Relaxed structures: Sn

Biaxial strain was applied to pure Sn in the (001) plane. Positive strain is tensile. The atoms and the rest of the lattice relaxed, so that the only stress is the imposed one.

Sn (Fd-3m), -1.5% biaxial strain in the (001) plane, relaxed in r2SCAN (VASP):
{"group": "I4_1/amd", "origin": 2, "cell": {"a": 4.574, "c": 6.661}, "sites": [["Sn", "4a", 0, 0.25, 0.875]]}

Sn (Fd-3m), -1.5% biaxial strain in the (001) plane, relaxed in LDA (SIESTA):
{"group": "I4_1/amd", "origin": 2, "cell": {"a": 4.527, "c": 6.597}, "sites": [["Sn", "4a", 0, 0.25, 0.875]]}

Sn (Fd-3m), -0.75% biaxial strain in the (001) plane, relaxed in r2SCAN (VASP):
{"group": "I4_1/amd", "origin": 2, "cell": {"a": 4.609, "c": 6.615}, "sites": [["Sn", "4a", 0, 0.25, 0.875]]}

Sn (Fd-3m), -0.75% biaxial strain in the (001) plane, relaxed in PBEsol (VASP):
{"group": "I4_1/amd", "origin": 2, "cell": {"a": 4.59, "c": 6.591}, "sites": [["Sn", "4a", 0, 0.25, 0.875]]}

Sn (Fd-3m), -0.75% biaxial strain in the (001) plane, relaxed in LDA (SIESTA):
{"group": "I4_1/amd", "origin": 2, "cell": {"a": 4.562, "c": 6.548}, "sites": [["Sn", "4a", 0, 0.25, 0.875]]}

Sn (Fd-3m), +0.75% biaxial strain in the (001) plane, relaxed in r2SCAN (VASP):
{"group": "I4_1/amd", "origin": 2, "cell": {"a": 4.679, "c": 6.521}, "sites": [["Sn", "4a", 0, 0.25, 0.875]]}

Sn (Fd-3m), +0.75% biaxial strain in the (001) plane, relaxed in PBEsol (VASP):
{"group": "I4_1/amd", "origin": 2, "cell": {"a": 4.659, "c": 6.488}, "sites": [["Sn", "4a", 0, 0.25, 0.875]]}

Sn (Fd-3m), +0.75% biaxial strain in the (001) plane, relaxed in LDA (SIESTA):
{"group": "I4_1/amd", "origin": 2, "cell": {"a": 4.631, "c": 6.45}, "sites": [["Sn", "4a", 0, 0.25, 0.875]]}

Sn (Fd-3m), +1.5% biaxial strain in the (001) plane, relaxed in LDA (SIESTA):
{"group": "I4_1/amd", "origin": 2, "cell": {"a": 4.665, "c": 6.4}, "sites": [["Sn", "4a", 0, 0.25, 0.875]]}

Sn (Fd-3m), +1.5% biaxial strain in the (001) plane, other dimensions held, relaxed in r2SCAN (VASP):
{"group": "I4_1/amd", "origin": 2, "cell": {"a": 4.714, "c": 6.568}, "sites": [["Sn", "4a", 0, 0.25, 0.875]]}

Sn (Fd-3m), +1.5% biaxial strain in the (001) plane, other dimensions held, relaxed in PBEsol (VASP):
{"group": "I4_1/amd", "origin": 2, "cell": {"a": 4.694, "c": 6.54}, "sites": [["Sn", "4a", 0, 0.25, 0.875]]}

Sn (Fd-3m), +1.5% biaxial strain in the (001) plane, other dimensions held, relaxed in LDA (SIESTA):
{"group": "I4_1/amd", "origin": 2, "cell": {"a": 4.665, "c": 6.5}, "sites": [["Sn", "4a", 0, 0.25, 0.875]]}
